Relaxed structures: ScGaN2

A uniaxial stress strained ScGaN2 along [010]. Positive strain is tensile. Indices refer to the conventional cell of the ordered crystal (Cm). The atoms and the rest of the lattice relaxed, so that the only stress is the imposed one.

ScGaN2 (Cm), -2% uniaxial strain along [010], relaxed in HSE06:
{"group": "Cm", "cell": {"a": 11.492, "b": 3.316, "c": 6.095, "beta": 121.3}, "sites": [["Ga", "2a", 0.0005, 0.5, 0.8502], ["Ga", "2a", 0.253, 0.5, 0.4244], ["N", "2a", 0.1925, 0, 0.5062], ["N", "2a", 0.2066, 0.5, 0.0663], ["N", "2a", 0.4342, 0, 0.0775], ["N", "2a", 0.4613, 0.5, 0.6413], ["Sc", "2a", 0.2231, 0, 0.8819], ["Sc", "2a", 0.4789, 0.5, 0.3023]]}

ScGaN2 (Cm), -2% uniaxial strain along [010], relaxed in PBEsol:
{"group": "Cm", "cell": {"a": 11.378, "b": 3.307, "c": 6.129, "beta": 121.84}, "sites": [["Ga", "2a", 0.0016, 0.5, 0.8527], ["Ga", "2a", 0.2525, 0.5, 0.4257], ["N", "2a", 0.1916, 0, 0.5049], ["N", "2a", 0.2119, 0.5, 0.0719], ["N", "2a", 0.4343, 0, 0.0758], ["N", "2a", 0.4645, 0.5, 0.6448], ["Sc", "2a", 0.2197, 0, 0.8764], ["Sc", "2a", 0.4738, 0.5, 0.2977]]}

ScGaN2 (Cm), -2% uniaxial strain along [010], relaxed in r2SCAN:
{"group": "Cm", "cell": {"a": 11.497, "b": 3.313, "c": 6.11, "beta": 121.37}, "sites": [["Ga", "2a", 0.0012, 0.5, 0.8512], ["Ga", "2a", 0.2533, 0.5, 0.4253], ["N", "2a", 0.1922, 0, 0.5051], ["N", "2a", 0.2073, 0.5, 0.0678], ["N", "2a", 0.4341, 0, 0.0762], ["N", "2a", 0.4615, 0.5, 0.6422], ["Sc", "2a", 0.2224, 0, 0.8805], ["Sc", "2a", 0.478, 0.5, 0.3015]]}

ScGaN2 (Cm), -1% uniaxial strain along [010], relaxed in HSE06:
{"group": "Cm", "cell": {"a": 11.439, "b": 3.35, "c": 6.084, "beta": 121.41}, "sites": [["Ga", "2a", 0.0005, 0.5, 0.8502], ["Ga", "2a", 0.2526, 0.5, 0.4248], ["N", "2a", 0.1928, 0, 0.5056], ["N", "2a", 0.2079, 0.5, 0.0667], ["N", "2a", 0.4346, 0, 0.0785], ["N", "2a", 0.4622, 0.5, 0.6431], ["Sc", "2a", 0.2219, 0, 0.8811], ["Sc", "2a", 0.4774, 0.5, 0.2999]]}

ScGaN2 (Cm), -1% uniaxial strain along [010], relaxed in PBEsol:
{"group": "Cm", "cell": {"a": 11.342, "b": 3.341, "c": 6.109, "beta": 121.81}, "sites": [["Ga", "2a", 0.0013, 0.5, 0.8519], ["Ga", "2a", 0.2521, 0.5, 0.4258], ["N", "2a", 0.1921, 0, 0.5048], ["N", "2a", 0.2123, 0.5, 0.071], ["N", "2a", 0.4348, 0, 0.0775], ["N", "2a", 0.4647, 0.5, 0.6457], ["Sc", "2a", 0.2193, 0, 0.8767], ["Sc", "2a", 0.4733, 0.5, 0.2966]]}

ScGaN2 (Cm), -1% uniaxial strain along [010], relaxed in r2SCAN:
{"group": "Cm", "cell": {"a": 11.446, "b": 3.347, "c": 6.097, "beta": 121.44}, "sites": [["Ga", "2a", 0.0011, 0.5, 0.8512], ["Ga", "2a", 0.253, 0.5, 0.4257], ["N", "2a", 0.1925, 0, 0.5045], ["N", "2a", 0.2084, 0.5, 0.068], ["N", "2a", 0.4345, 0, 0.0773], ["N", "2a", 0.4624, 0.5, 0.6439], ["Sc", "2a", 0.2214, 0, 0.8799], ["Sc", "2a", 0.4767, 0.5, 0.2995]]}

ScGaN2 (Cm), +1% uniaxial strain along [010], relaxed in HSE06:
{"group": "Cm", "cell": {"a": 11.349, "b": 3.417, "c": 6.05, "beta": 121.48}, "sites": [["Ga", "2a", 0.0001, 0.5, 0.8494], ["Ga", "2a", 0.2519, 0.5, 0.4251], ["N", "2a", 0.1936, 0, 0.505], ["N", "2a", 0.2095, 0.5, 0.066], ["N", "2a", 0.4356, 0, 0.0814], ["N", "2a", 0.4633, 0.5, 0.6458], ["Sc", "2a", 0.2205, 0, 0.8806], ["Sc", "2a", 0.4755, 0.5, 0.2966]]}

ScGaN2 (Cm), +1% uniaxial strain along [010], relaxed in PBEsol:
{"group": "Cm", "cell": {"a": 11.269, "b": 3.408, "c": 6.064, "beta": 121.73}, "sites": [["Ga", "2a", 0.0006, 0.5, 0.8502], ["Ga", "2a", 0.2512, 0.5, 0.4256], ["N", "2a", 0.1932, 0, 0.5047], ["N", "2a", 0.2127, 0.5, 0.069], ["N", "2a", 0.436, 0, 0.0812], ["N", "2a", 0.4649, 0.5, 0.6473], ["Sc", "2a", 0.2188, 0, 0.8776], ["Sc", "2a", 0.4726, 0.5, 0.2945]]}

ScGaN2 (Cm), +1% uniaxial strain along [010], relaxed in r2SCAN:
{"group": "Cm", "cell": {"a": 11.364, "b": 3.415, "c": 6.059, "beta": 121.47}, "sites": [["Ga", "2a", 0.0008, 0.5, 0.8503], ["Ga", "2a", 0.2524, 0.5, 0.4261], ["N", "2a", 0.1933, 0, 0.5039], ["N", "2a", 0.2097, 0.5, 0.0671], ["N", "2a", 0.4353, 0, 0.0803], ["N", "2a", 0.4632, 0.5, 0.6463], ["Sc", "2a", 0.2202, 0, 0.8798], ["Sc", "2a", 0.4751, 0.5, 0.2963]]}

ScGaN2 (Cm), +2% uniaxial strain along [010], relaxed in HSE06:
{"group": "Cm", "cell": {"a": 11.307, "b": 3.451, "c": 6.029, "beta": 121.47}, "sites": [["Ga", "2a", 0.2515, 0.5, 0.4252], ["Ga", "2a", 0.4998, 0, 0.8488], ["N", "2a", 0.1941, 0, 0.5048], ["N", "2a", 0.21, 0.5, 0.0653], ["N", "2a", 0.4361, 0, 0.0832], ["N", "2a", 0.4636, 0.5, 0.6468], ["Sc", "2a", 0.22, 0, 0.8808], ["Sc", "2a", 0.4749, 0.5, 0.2952]]}

ScGaN2 (Cm), +2% uniaxial strain along [010], relaxed in PBEsol:
{"group": "Cm", "cell": {"a": 11.23, "b": 3.442, "c": 6.041, "beta": 121.69}, "sites": [["Ga", "2a", 0.0001, 0.5, 0.8492], ["Ga", "2a", 0.2508, 0.5, 0.4254], ["N", "2a", 0.1938, 0, 0.5047], ["N", "2a", 0.2129, 0.5, 0.0679], ["N", "2a", 0.4366, 0, 0.0833], ["N", "2a", 0.465, 0.5, 0.648], ["Sc", "2a", 0.2186, 0, 0.878], ["Sc", "2a", 0.4722, 0.5, 0.2934]]}

ScGaN2 (Cm), +2% uniaxial strain along [010], relaxed in r2SCAN:
{"group": "Cm", "cell": {"a": 11.325, "b": 3.449, "c": 6.037, "beta": 121.44}, "sites": [["Ga", "2a", 0.0005, 0.5, 0.8497], ["Ga", "2a", 0.252, 0.5, 0.4261], ["N", "2a", 0.1938, 0, 0.5037], ["N", "2a", 0.2101, 0.5, 0.0662], ["N", "2a", 0.4358, 0, 0.082], ["N", "2a", 0.4633, 0.5, 0.6471], ["Sc", "2a", 0.2198, 0, 0.88], ["Sc", "2a", 0.4746, 0.5, 0.2951]]}

ScGaN2 (Cm), +2% uniaxial strain along [010], other dimensions held, relaxed in HSE06:
{"group": "Cm", "cell": {"a": 11.393, "b": 3.451, "c": 6.067, "beta": 121.44}, "sites": [["Ga", "2a", 0.2519, 0.5, 0.4247], ["Ga", "2a", 0.4997, 0, 0.849], ["N", "2a", 0.1938, 0, 0.5052], ["N", "2a", 0.2087, 0.5, 0.0644], ["N", "2a", 0.4357, 0, 0.0826], ["N", "2a", 0.4627, 0.5, 0.6453], ["Sc", "2a", 0.221, 0, 0.882], ["Sc", "2a", 0.4764, 0.5, 0.2967]]}

ScGaN2 (Cm), +2% uniaxial strain along [010], other dimensions held, relaxed in PBEsol:
{"group": "Cm", "cell": {"a": 11.306, "b": 3.442, "c": 6.087, "beta": 121.77}, "sites": [["Ga", "2a", 0.0002, 0.5, 0.8499], ["Ga", "2a", 0.2512, 0.5, 0.4252], ["N", "2a", 0.1935, 0, 0.505], ["N", "2a", 0.2123, 0.5, 0.0678], ["N", "2a", 0.4362, 0, 0.0823], ["N", "2a", 0.4646, 0.5, 0.6471], ["Sc", "2a", 0.219, 0, 0.8785], ["Sc", "2a", 0.473, 0.5, 0.2942]]}

ScGaN2 (Cm), +2% uniaxial strain along [010], other dimensions held, relaxed in r2SCAN:
{"group": "Cm", "cell": {"a": 11.406, "b": 3.449, "c": 6.078, "beta": 121.45}, "sites": [["Ga", "2a", 0.0004, 0.5, 0.8499], ["Ga", "2a", 0.2523, 0.5, 0.4256], ["N", "2a", 0.1935, 0, 0.5042], ["N", "2a", 0.209, 0.5, 0.0655], ["N", "2a", 0.4356, 0, 0.0815], ["N", "2a", 0.4627, 0.5, 0.6459], ["Sc", "2a", 0.2206, 0, 0.8811], ["Sc", "2a", 0.4759, 0.5, 0.2964]]}
